Computed properties of PtSnWSe6 (P3m1)

PtSnWSe6 was built from PtSnMoS6 (P3m1; itself made from SnS2 by substitution) by replacing Mo by W, then replacing S by Se.

Structure relaxed by rev-vdW-DF2 in the program VASP.

Computing times, on virtual CPUs of a shared server
Method | k-points | One run
rev-vdW-DF2 (VASP) | 11×11×2 | 2.8 min on 2 CPUs
One run is the wall time to compute the 9-atom cell from scratch, at fixed geometry with those k-points, plus any analysis of its bands, orbitals and charges, which differs between methods.

A machine-learned potential finds that this structure, once disturbed, distorts and gains at least 62 meV per atom. The density of states is a broadened average over interpolated bands, and can be 20% or more from the value at the Fermi level itself.

The crystal is trigonal (P3m1). Its primitive cell in JSON:
{"lattice_angstrom": [[3.6751, 0.0, 0.0], [-1.8376, 3.1827, 0.0], [0.0, 0.0, 17.6003]], "species": ["Se", "Se", "Se", "Se", "Se", "Se", "W", "Sn", "Pt"], "fractional": [[0.3333, 0.6667, 0.0828], [0.6667, 0.3333, 0.2383], [0.3333, 0.6667, 0.4105], [0.6667, 0.3333, 0.575], [0.3333, 0.6667, 0.7642], [0.6667, 0.3333, 0.9292], [0.0, 0.0, 0.3243], [0.0, 0.0, 0.6695], [0.0, 0.0, 0.0062]]}

Method | Formation energy (eV/atom) | Volume per atom (Å³) | Density of states at E_F (states/eV per atom)
rev-vdW-DF2 | −0.261 | 22.87 | 0.20

It has no band gap in rev-vdW-DF2, and the states at the Fermi level are mainly W d and Se p.